Relaxed structures: Ca4Zr3TaN8

In Ca4Zr3TaN8, one Zr atom in 6 was replaced by Hf or W. All runs used one cell of 32 atoms, in which the atoms and the lattice relaxed.

Ca4Zr3TaN8 (R-3m), relaxed in r2SCAN:
{"group": "R-3m", "cell": {"a": 6.541, "c": 16.72}, "sites": [["Ca", "3a", 0, 0, 0], ["Ca", "9e", 0, 0.5, 0], ["N", "6c", 0, 0, 0.2383], ["N", "18h", 0.0115, 0.5057, 0.2376], ["Ta", "3b", 0, 0, 0.5], ["Zr", "9d", 0, 0.5, 0.5]]}

Ca4Zr3TaN8 (R-3m), relaxed in PBEsol:
{"group": "R-3m", "cell": {"a": 6.495, "c": 16.604}, "sites": [["Ca", "3a", 0, 0, 0], ["Ca", "9e", 0, 0.5, 0], ["N", "6c", 0, 0, 0.2386], ["N", "18h", 0.0111, 0.5056, 0.238], ["Ta", "3b", 0, 0, 0.5], ["Zr", "9d", 0, 0.5, 0.5]]}

Ca4Zr3TaN8 (R-3m), relaxed in r2SCAN+D3(BJ):
{"group": "R-3m", "cell": {"a": 6.517, "c": 16.648}, "sites": [["Ca", "3a", 0, 0, 0], ["Ca", "9e", 0, 0.5, 0], ["N", "6c", 0, 0, 0.2386], ["N", "18h", 0.0113, 0.5057, 0.2378], ["Ta", "3b", 0, 0, 0.5], ["Zr", "9d", 0, 0.5, 0.5]]}

Ca4Zr3TaN8 (R-3m), relaxed in HSE06:
{"group": "R-3m", "cell": {"a": 6.521, "c": 16.701}, "sites": [["Ca", "3a", 0, 0, 0], ["Ca", "9e", 0, 0.5, 0], ["N", "6c", 0, 0, 0.238], ["N", "18h", 0.0113, 0.5057, 0.2374], ["Ta", "3b", 0, 0, 0.5], ["Zr", "9d", 0, 0.5, 0.5]]}

Hf substituting for Zr in Ca4Zr3TaN8 (R-3m), 1 in 6, relaxed in r2SCAN:
{"group": "C2/m", "cell": {"a": 11.318, "b": 6.532, "c": 11.765, "beta": 108.7}, "sites": [["Ca", "4i", 0.2499, 0, 0.2501], ["Ca", "4i", 0.25, 0, 0.7501], ["Ca", "8j", 0.0001, 0.2498, 0.25], ["Hf", "2a", 0, 0, 0], ["N", "4i", 0.1255, 0, 0.3935], ["N", "4i", 0.1255, 0.5, 0.8937], ["N", "4i", 0.1299, 0, 0.8932], ["N", "4i", 0.1308, 0.5, 0.3922], ["N", "8j", 0.1153, 0.2568, 0.1059], ["N", "8j", 0.1161, 0.2414, 0.6067], ["Ta", "2b", 0, 0.5, 0], ["Ta", "2c", 0, 0, 0.5], ["Zr", "2d", 0, 0.5, 0.5], ["Zr", "4e", 0.25, 0.25, 0], ["Zr", "4f", 0.25, 0.25, 0.5]]}

Hf substituting for Zr in Ca4Zr3TaN8 (R-3m), 1 in 6, relaxed in PBEsol:
{"group": "C2/m", "cell": {"a": 11.239, "b": 6.488, "c": 11.684, "beta": 108.7}, "sites": [["Ca", "4i", 0.2499, 0, 0.25], ["Ca", "4i", 0.25, 0, 0.7501], ["Ca", "8j", 0, 0.2499, 0.25], ["Hf", "2a", 0, 0, 0], ["N", "4i", 0.1255, 0, 0.393], ["N", "4i", 0.1255, 0.5, 0.8932], ["N", "4i", 0.1298, 0, 0.8926], ["N", "4i", 0.1306, 0.5, 0.3918], ["N", "8j", 0.1156, 0.2567, 0.1065], ["N", "8j", 0.1163, 0.2417, 0.6071], ["Ta", "2b", 0, 0.5, 0], ["Ta", "2c", 0, 0, 0.5], ["Zr", "2d", 0, 0.5, 0.5], ["Zr", "4e", 0.25, 0.25, 0], ["Zr", "4f", 0.25, 0.25, 0.5]]}

Hf substituting for Zr in Ca4Zr3TaN8 (R-3m), 1 in 6, relaxed in r2SCAN+D3(BJ):
{"group": "C2/m", "cell": {"a": 11.276, "b": 6.509, "c": 11.715, "beta": 108.71}, "sites": [["Ca", "4i", 0.2499, 0, 0.25], ["Ca", "4i", 0.25, 0, 0.7501], ["Ca", "8j", 0.0001, 0.2498, 0.25], ["Hf", "2a", 0, 0, 0], ["N", "4i", 0.1254, 0, 0.3932], ["N", "4i", 0.1254, 0.5, 0.8933], ["N", "4i", 0.1298, 0, 0.8928], ["N", "4i", 0.1307, 0.5, 0.3918], ["N", "8j", 0.1154, 0.2567, 0.1062], ["N", "8j", 0.1162, 0.2415, 0.607], ["Ta", "2b", 0, 0.5, 0], ["Ta", "2c", 0, 0, 0.5], ["Zr", "2d", 0, 0.5, 0.5], ["Zr", "4e", 0.25, 0.25, 0], ["Zr", "4f", 0.25, 0.25, 0.5]]}

Hf substituting for Zr in Ca4Zr3TaN8 (R-3m), 1 in 6, relaxed in HSE06:
{"group": "C2/m", "cell": {"a": 11.286, "b": 6.515, "c": 11.751, "beta": 108.67}, "sites": [["Ca", "4i", 0.2499, 0, 0.75], ["Ca", "4i", 0.25, 0, 0.2502], ["Ca", "8j", 0.0001, 0.2499, 0.2501], ["Hf", "2a", 0, 0, 0], ["N", "4i", 0.1257, 0, 0.3939], ["N", "4i", 0.1257, 0.5, 0.8941], ["N", "4i", 0.1304, 0, 0.8935], ["N", "4i", 0.131, 0.5, 0.3928], ["N", "8j", 0.1154, 0.2573, 0.1057], ["N", "8j", 0.1159, 0.2415, 0.6062], ["Ta", "2b", 0, 0.5, 0], ["Ta", "2c", 0, 0, 0.5], ["Zr", "2d", 0, 0.5, 0.5], ["Zr", "4e", 0.25, 0.25, 0], ["Zr", "4f", 0.25, 0.25, 0.5]]}

W substituting for Zr in Ca4Zr3TaN8 (R-3m), 1 in 6, relaxed in r2SCAN:
{"group": "C2/m", "cell": {"a": 11.239, "b": 6.494, "c": 11.726, "beta": 108.58}, "sites": [["Ca", "4i", 0.2469, 0.5, 0.7463], ["Ca", "4i", 0.2491, 0, 0.7467], ["Ca", "8j", 0.0003, 0.2516, 0.7484], ["N", "4i", 0.1246, 0.5, 0.3938], ["N", "4i", 0.1254, 0, 0.3937], ["N", "4i", 0.1257, 0.5, 0.8937], ["N", "4i", 0.1308, 0, 0.8917], ["N", "8j", 0.1144, 0.2491, 0.6063], ["N", "8j", 0.1159, 0.259, 0.1067], ["Ta", "2b", 0, 0.5, 0], ["Ta", "2c", 0, 0, 0.5], ["W", "2d", 0, 0.5, 0.5], ["Zr", "2a", 0, 0, 0], ["Zr", "4e", 0.25, 0.25, 0], ["Zr", "4f", 0.25, 0.25, 0.5]]}

W substituting for Zr in Ca4Zr3TaN8 (R-3m), 1 in 6, relaxed in PBEsol:
{"group": "C2/m", "cell": {"a": 11.16, "b": 6.444, "c": 11.649, "beta": 108.58}, "sites": [["Ca", "4i", 0.2477, 0.5, 0.7473], ["Ca", "4i", 0.2491, 0, 0.7469], ["Ca", "8j", 0.0004, 0.2514, 0.7489], ["N", "4i", 0.1241, 0.5, 0.3935], ["N", "4i", 0.1254, 0, 0.3933], ["N", "4i", 0.1257, 0.5, 0.893], ["N", "4i", 0.1305, 0, 0.8909], ["N", "8j", 0.1141, 0.251, 0.6065], ["N", "8j", 0.1163, 0.2586, 0.1075], ["Ta", "2b", 0, 0.5, 0], ["Ta", "2c", 0, 0, 0.5], ["W", "2d", 0, 0.5, 0.5], ["Zr", "2a", 0, 0, 0], ["Zr", "4e", 0.25, 0.25, 0], ["Zr", "4f", 0.25, 0.25, 0.5]]}

W substituting for Zr in Ca4Zr3TaN8 (R-3m), 1 in 6, relaxed in r2SCAN+D3(BJ):
{"group": "C2/m", "cell": {"a": 11.198, "b": 6.469, "c": 11.677, "beta": 108.6}, "sites": [["Ca", "4i", 0.2471, 0.5, 0.7466], ["Ca", "4i", 0.2491, 0, 0.7466], ["Ca", "8j", 0.0003, 0.2515, 0.7485], ["N", "4i", 0.1245, 0.5, 0.3934], ["N", "4i", 0.1253, 0, 0.3934], ["N", "4i", 0.1256, 0.5, 0.8934], ["N", "4i", 0.1307, 0, 0.8913], ["N", "8j", 0.1145, 0.2493, 0.6065], ["N", "8j", 0.1161, 0.2589, 0.1071], ["Ta", "2b", 0, 0.5, 0], ["Ta", "2c", 0, 0, 0.5], ["W", "2d", 0, 0.5, 0.5], ["Zr", "2a", 0, 0, 0], ["Zr", "4e", 0.25, 0.25, 0], ["Zr", "4f", 0.25, 0.25, 0.5]]}

W substituting for Zr in Ca4Zr3TaN8 (R-3m), 1 in 6, relaxed in HSE06:
{"group": "C2/m", "cell": {"a": 11.2, "b": 6.477, "c": 11.706, "beta": 108.53}, "sites": [["Ca", "4i", 0.2459, 0, 0.2449], ["Ca", "4i", 0.249, 0.5, 0.2459], ["Ca", "8j", 0.0003, 0.2485, 0.2478], ["N", "4i", 0.1243, 0, 0.8941], ["N", "4i", 0.1256, 0.5, 0.894], ["N", "4i", 0.126, 0, 0.3944], ["N", "4i", 0.1312, 0.5, 0.3928], ["N", "8j", 0.1151, 0.252, 0.1066], ["N", "8j", 0.1155, 0.241, 0.6058], ["Ta", "2b", 0, 0.5, 0], ["Ta", "2c", 0, 0, 0.5], ["W", "2a", 0, 0, 0], ["Zr", "2d", 0, 0.5, 0.5], ["Zr", "4e", 0.25, 0.25, 0], ["Zr", "4f", 0.25, 0.25, 0.5]]}
